Tetragonal Sc2GaAlN4 from first principles

This crystal was derived from Sc2InAlN4 (P4mm; itself made from ScN by substitution) by replacing In by Ga.

Method
The geometry is from HSE06 (VASP, 520 eV cutoff) under symmetry constraints. Values from r2SCAN (VASP) follow a separate relaxation.

Computing times, on virtual CPUs of a shared Intel Xeon server
Method | k-points | One run
HSE06 (VASP) | 5×5×2 | 4.5 min on 12 CPUs
r2SCAN (VASP) | 13×13×5 | 4.7 min on 1 CPU
HLE17 (VASP) | 13×13×5 | 7.8 min on 1 CPU
RPA@r2SCAN (VASP) | n/a | 64 min on 16 CPUs
One run is the wall time to compute the 8-atom cell from scratch, at fixed geometry with those k-points, plus any analysis of its bands, orbitals and charges, which differs between methods. Semilocal runs correct the energies, forces and stresses of HSE06 (VASP) for a coarse k-mesh, and a single run's time leaves them out. The RPA's time for a cell covers about twenty starts of its program, on the primitive cell and several k-meshes, which count as one run.

A machine-learned potential finds that this structure, once disturbed, distorts and gains at least 11 meV per atom. The HSE06 k-mesh is coarse, which can put its gap about 0.05 eV off.

Structure
{"space_group": "P4mm (No. 99)", "abc_angstrom": [3.104, 3.104, 8.483], "angles": [90, 90, 90], "sites": [["N", "1a", 0, 0, 0.2573], ["N", "1b", 0.5, 0.5, 0.5152], ["N", "1a", 0, 0, 0.7397], ["N", "1b", 0.5, 0.5, 0.9856], ["Al", "1b", 0.5, 0.5, 0.7445], ["Sc", "1a", 0, 0, 0.9888], ["Sc", "1b", 0.5, 0.5, 0.2614], ["Ga", "1a", 0, 0, 0.5076]]}

Properties
Property | HSE06 | r2SCAN
Band gap (eV) | 1.39 | 0.72
Formation energy (eV/atom) | −1.364 | −1.457
Volume per atom (Å³) | 10.22 | 10.29
Harmonic-mean hole mass (m_e) | n/a | 0.39

In HSE06 the gap is direct; the valence edge is mainly N p; the conduction edge is mainly Sc d. PBEsol in the program VASP disagrees on the band gap, giving 0.21 eV. Local-orbital PBEsol in the program SIESTA disagrees on the band gap, giving 0.24 eV.

Stability
At 0 K, PBEsol in the program VASP finds no imaginary vibration at the zone centre, though the machine-learned potential PET-OMat-S finds it unstable, with imaginary vibration at the zone centre (down to 116i cm⁻¹). The RPA's numerical error is about 5 meV per atom in a crystal with a clear gap and 15 in one without, or at times three times that, so it doesn't resolve smaller differences. In RPA@r2SCAN (VASP), at the HSE06 geometry, this crystal's formation energy from the elements is −1.383 eV/atom.